Relaxed structures: MgCd3S4

The amount of In in MgCd3S4 was varied, by putting it in place of one Cd atom (site 2 of 2) in cells of 32 and 16 atoms. In each cell the atoms and the lattice relaxed.

MgCd3S4 (Amm2), relaxed in PBE (VASP):
{"group": "Amm2", "cell": {"a": 4.157, "b": 8.305, "c": 11.728}, "sites": [["Cd", "2b", 0.5, 0, 0.5012], ["Cd", "4d", 0, 0.2479, 0.7499], ["Mg", "2b", 0.5, 0, 0.9989], ["S", "2a", 0, 0, 0.375], ["S", "2a", 0, 0, 0.8819], ["S", "4e", 0.5, 0.2429, 0.1216]]}

In substituting for Cd (site 2 of 2) in MgCd3S4 (Amm2), 8.33% In, relaxed in PBE (VASP):
{"group": "Cmm2", "cell": {"a": 8.353, "b": 16.663, "c": 11.771}, "sites": [["Cd", "2a", 0, 0, 0.5039], ["Cd", "4e", 0, 0.2504, 0.0009], ["Cd", "8f", 0.2478, 0.1241, 0.7517], ["Cd", "8f", 0.2494, 0.1272, 0.248], ["In", "2b", 0, 0.5, 0.4982], ["Mg", "2a", 0, 0, 0.9992], ["Mg", "2b", 0, 0.5, 0.9992], ["Mg", "4e", 0, 0.2492, 0.4981], ["S", "4c", 0.25, 0.25, 0.3823], ["S", "4c", 0.25, 0.25, 0.8756], ["S", "4d", 0.2476, 0, 0.3741], ["S", "4d", 0.2499, 0.5, 0.8825], ["S", "4e", 0, 0.1217, 0.1208], ["S", "4e", 0, 0.1289, 0.6222], ["S", "4e", 0, 0.3717, 0.6223], ["S", "4e", 0, 0.3787, 0.1217]]}

In substituting for Cd (site 2 of 2) in MgCd3S4 (Amm2), 16.7% In, relaxed in PBE (VASP):
16
Lattice="4.184 -4.1852 5.9114 -4.184 4.1852 5.9114 -4.184 -4.1852 5.9114" pbc="T T T"
S -0.016 0 4.418
Cd -2.092 0 5.939
S -2.092 -2.153 7.343
S 2.092 -2.178 7.37
Cd -4.167 -2.065 8.866
Cd -0.017 -2.065 8.866
Cd -4.167 2.065 8.866
S 0.016 -4.185 10.329
S -4.182 0 10.427
S -0.002 0 10.427
In -2.092 -4.185 11.836
Mg -6.276 0 11.809
Mg -2.092 0 11.8
S -6.276 -2.032 13.254
S -2.092 -2.007 13.281
Cd -4.201 -2.12 14.777
